Hexagonal ScLuZr6 from first principles

This crystal was modelled from ScHfZr6 (P-6m2) by replacing Hf by Lu.

How was it computed?
The geometry is from r2SCAN (VASP, 500 eV cutoff) under symmetry constraints. Values from PBEsol (VASP), the machine-learned potential PET-OMat-S and BEEF-vdW (VASP) follow a separate relaxation.

Computing times, on virtual CPUs of a shared Intel Xeon server
Method | k-points | One run
r2SCAN (VASP) | 6×6×7 | not given
r2SCAN (GPAW) | 6×6×7 | 12 min on 4 CPUs
PBEsol (VASP) | 6×6×7 | not given
BEEF-vdW (VASP) | 6×6×7 | not given
PET-OMat-S | n/a | under 1 s on 1 CPU
One run is the wall time to compute the 8-atom cell from scratch, at fixed geometry with those k-points, plus any analysis of its bands, orbitals and charges, which differs between methods.

BEEF-vdW is a GGA with nonlocal correlation for dispersion forces, fitted with surface chemistry in mind. The density of states is a broadened average over interpolated bands, and can be 20% or more from the value at the Fermi level itself.

Where are the atoms?
The crystal is hexagonal (P-6m2). Its primitive cell in extended XYZ format, in Å:
8
Lattice="6.5667 0 0 -3.2833 5.6869 0 0 0 5.155" pbc="T T T"
Sc 0 0 0
Zr 1.663 2.831 0
Zr 4.903 2.831 0
Zr 3.283 0.025 0
Zr 4.926 0.947 2.577
Zr 1.641 0.947 2.577
Zr 3.283 3.792 2.577
Lu 0 3.791 2.577

What does the calculation predict?
Property | Method and value
Formation energy (eV/atom) | r2SCAN gives −0.007, PBEsol gives −0.007, PET-OMat-S gives 0.002, BEEF-vdW gives −0.003
Volume per atom (Å³) | r2SCAN gives 24.06, PBEsol gives 22.96, PET-OMat-S gives 23.96, BEEF-vdW gives 24.00
Bulk modulus (GPa) | PET-OMat-S gives 78
Density of states at E_F (states/eV per atom) | r2SCAN gives 0.75, PBEsol gives 0.81, BEEF-vdW gives 0.84

It has no band gap in r2SCAN, and the states at the Fermi level are mainly Zr d.

What is known of its stability?
At 0 K, PET-OMat-S finds no imaginary vibration in a supercell of 64 atoms.